Relaxed structures: TiS2

In TiS2, one Ti atom in 8 was replaced by Sc, In or Sb. All runs used one cell of 24 atoms, in which the atoms and the lattice relaxed.

TiS2 (I41/amd), relaxed in LDA+SOC (our DFT code):
{"group": "I4_1/amd", "origin": 2, "cell": {"a": 6.74, "c": 9.442}, "sites": [["S", "16h", 0, 0.001, 0.7524], ["Ti", "8d", 0, 0, 0.5]]}

TiS2 (I41/amd), relaxed in SCAN+rVV10 (VASP):
{"group": "I4_1/amd", "origin": 2, "cell": {"a": 6.913, "c": 9.74}, "sites": [["S", "16h", 0, 0.0047, 0.2516], ["Ti", "8d", 0, 0, 0.5]]}

TiS2 (I41/amd), relaxed in optB88-vdW (CP2K):
{"group": "I4_1/amd", "origin": 2, "cell": {"a": 6.923, "c": 9.738}, "sites": [["S", "16h", 0, 0.0024, 0.2502], ["Ti", "8d", 0, 0, 0.5]]}

Sc substituting for Ti in TiS2 (I41/amd), 1 in 8, relaxed in PBEsol (VASP):
{"group": "P2/m", "cell": {"a": 6.924, "b": 6.767, "c": 9.703, "beta": 91.61}, "sites": [["S", "2m", 0.008, 0, 0.7476], ["S", "2m", 0.4965, 0, 0.2533], ["S", "2n", 0.0106, 0.5, 0.738], ["S", "2n", 0.4971, 0.5, 0.2486], ["S", "4o", 0.25, 0.2482, 0.4987], ["S", "4o", 0.2618, 0.2422, 0.9943], ["Sc", "1b", 0, 0.5, 0], ["Ti", "1c", 0, 0, 0.5], ["Ti", "1e", 0.5, 0.5, 0], ["Ti", "1g", 0.5, 0, 0.5], ["Ti", "4o", 0.2545, 0.2515, 0.7492]]}

Sc substituting for Ti in TiS2 (I41/amd), 1 in 8, relaxed in LDA+SOC (our DFT code):
{"group": "P2/m", "cell": {"a": 6.834, "b": 6.69, "c": 9.588, "beta": 91.49}, "sites": [["S", "2m", 0.0055, 0, 0.7484], ["S", "2m", 0.4951, 0, 0.252], ["S", "2n", 0.0078, 0.5, 0.7378], ["S", "2n", 0.4959, 0.5, 0.2498], ["S", "4o", 0.2501, 0.2502, 0.4977], ["S", "4o", 0.2613, 0.2405, 0.9955], ["Sc", "1b", 0, 0.5, 0], ["Ti", "1c", 0, 0, 0.5], ["Ti", "1e", 0.5, 0.5, 0], ["Ti", "1g", 0.5, 0, 0.5], ["Ti", "4o", 0.254, 0.2514, 0.7489]]}

Sc substituting for Ti in TiS2 (I41/amd), 1 in 8, relaxed in r2SCAN (our DFT code):
{"group": "P2/m", "cell": {"a": 7.071, "b": 6.897, "c": 9.902, "beta": 91.54}, "sites": [["S", "2m", 0.0131, 0, 0.745], ["S", "2m", 0.498, 0, 0.7437], ["S", "2n", 0.0166, 0.5, 0.7409], ["S", "2n", 0.4977, 0.5, 0.7539], ["S", "4o", 0.2501, 0.2426, 0.5018], ["S", "4o", 0.2618, 0.248, 0.9918], ["Sc", "1b", 0, 0.5, 0], ["Ti", "1c", 0, 0, 0.5], ["Ti", "1e", 0.5, 0.5, 0], ["Ti", "1g", 0.5, 0, 0.5], ["Ti", "4o", 0.2543, 0.2518, 0.7502]]}

Sc substituting for Ti in TiS2 (I41/amd), 1 in 8, relaxed in HSE06 (our DFT code):
{"group": "P2/m", "cell": {"a": 7.018, "b": 6.868, "c": 9.907, "beta": 91.26}, "sites": [["S", "2m", 0.0121, 0, 0.7436], ["S", "2m", 0.4988, 0, 0.7429], ["S", "2n", 0.0161, 0.5, 0.7413], ["S", "2n", 0.4989, 0.5, 0.7539], ["S", "4o", 0.2504, 0.2433, 0.5026], ["S", "4o", 0.2626, 0.2472, 0.9906], ["Sc", "1b", 0, 0.5, 0], ["Ti", "1c", 0, 0, 0.5], ["Ti", "1e", 0.5, 0.5, 0], ["Ti", "1g", 0.5, 0, 0.5], ["Ti", "4o", 0.2549, 0.252, 0.7507]]}

Sc substituting for Ti in TiS2 (I41/amd), 1 in 8, relaxed in optB88-vdW (CP2K):
{"group": "P2/m", "cell": {"a": 7.022, "b": 6.883, "c": 9.848, "beta": 91.38}, "sites": [["S", "2m", 0.0086, 0, 0.7472], ["S", "2m", 0.4989, 0, 0.2541], ["S", "2n", 0.0116, 0.5, 0.7398], ["S", "2n", 0.4993, 0.5, 0.2481], ["S", "4o", 0.2501, 0.2463, 0.4999], ["S", "4o", 0.2608, 0.245, 0.9943], ["Sc", "1b", 0, 0.5, 0], ["Ti", "1c", 0, 0, 0.5], ["Ti", "1e", 0.5, 0.5, 0], ["Ti", "1g", 0.5, 0, 0.5], ["Ti", "4o", 0.2535, 0.2517, 0.7503]]}

In substituting for Ti in TiS2 (I41/amd), 1 in 8, relaxed in LDA+SOC (our DFT code):
{"group": "P2/m", "cell": {"a": 6.881, "b": 6.696, "c": 9.656, "beta": 91.99}, "sites": [["In", "1b", 0, 0.5, 0], ["S", "2m", 0.0113, 0, 0.7472], ["S", "2m", 0.4926, 0, 0.2536], ["S", "2n", 0.0145, 0.5, 0.7299], ["S", "2n", 0.492, 0.5, 0.2481], ["S", "4o", 0.25, 0.2487, 0.4963], ["S", "4o", 0.2669, 0.2359, 0.9918], ["Ti", "1c", 0, 0, 0.5], ["Ti", "1e", 0.5, 0.5, 0], ["Ti", "1g", 0.5, 0, 0.5], ["Ti", "4o", 0.2584, 0.2515, 0.7443]]}

In substituting for Ti in TiS2 (I41/amd), 1 in 8, relaxed in optB88-vdW (CP2K):
{"group": "P2/m", "cell": {"a": 7.069, "b": 6.888, "c": 9.927, "beta": 91.94}, "sites": [["In", "1b", 0, 0.5, 0], ["S", "2m", 0.014, 0, 0.7453], ["S", "2m", 0.4961, 0, 0.2559], ["S", "2n", 0.0184, 0.5, 0.7312], ["S", "2n", 0.4955, 0.5, 0.2468], ["S", "4o", 0.2504, 0.2452, 0.4986], ["S", "4o", 0.2672, 0.2401, 0.9903], ["Ti", "1c", 0, 0, 0.5], ["Ti", "1e", 0.5, 0.5, 0], ["Ti", "1g", 0.5, 0, 0.5], ["Ti", "4o", 0.258, 0.2519, 0.7454]]}

Sb substituting for Ti in TiS2 (I41/amd), 1 in 8, relaxed in LDA+SOC (our DFT code):
{"group": "P2/m", "cell": {"a": 6.92, "b": 6.729, "c": 9.586, "beta": 92.23}, "sites": [["S", "2m", 0.0167, 0, 0.7477], ["S", "2m", 0.4917, 0, 0.2513], ["S", "2n", 0.0161, 0.5, 0.7347], ["S", "2n", 0.4923, 0.5, 0.25], ["S", "4o", 0.25, 0.2481, 0.4934], ["S", "4o", 0.2645, 0.2408, 0.9936], ["Sb", "1b", 0, 0.5, 0], ["Ti", "1c", 0, 0, 0.5], ["Ti", "1e", 0.5, 0.5, 0], ["Ti", "1g", 0.5, 0, 0.5], ["Ti", "4o", 0.2644, 0.2496, 0.7395]]}

Sb substituting for Ti in TiS2 (I41/amd), 1 in 8, relaxed in SCAN+rVV10 (VASP):
{"group": "P2/m", "cell": {"a": 7.06, "b": 6.91, "c": 9.849, "beta": 91.64}, "sites": [["S", "2m", 0.0167, 0, 0.7446], ["S", "2m", 0.4994, 0, 0.2551], ["S", "2n", 0.0173, 0.5, 0.7388], ["S", "2n", 0.4995, 0.5, 0.7529], ["S", "4o", 0.2501, 0.2434, 0.499], ["S", "4o", 0.2628, 0.247, 0.993], ["Sb", "1b", 0, 0.5, 0], ["Ti", "1c", 0, 0, 0.5], ["Ti", "1e", 0.5, 0.5, 0], ["Ti", "1g", 0.5, 0, 0.5], ["Ti", "4o", 0.2596, 0.2496, 0.7429]]}

Sb substituting for Ti in TiS2 (I41/amd), 1 in 8, relaxed in optB88-vdW (CP2K):
{"group": "P2/m", "cell": {"a": 7.117, "b": 6.926, "c": 9.892, "beta": 92.11}, "sites": [["S", "2m", 0.019, 0, 0.7453], ["S", "2m", 0.4953, 0, 0.2549], ["S", "2n", 0.021, 0.5, 0.7334], ["S", "2n", 0.4961, 0.5, 0.2481], ["S", "4o", 0.2505, 0.2441, 0.4966], ["S", "4o", 0.268, 0.2426, 0.991], ["Sb", "1b", 0, 0.5, 0], ["Ti", "1c", 0, 0, 0.5], ["Ti", "1e", 0.5, 0.5, 0], ["Ti", "1g", 0.5, 0, 0.5], ["Ti", "4o", 0.2636, 0.2502, 0.7406]]}
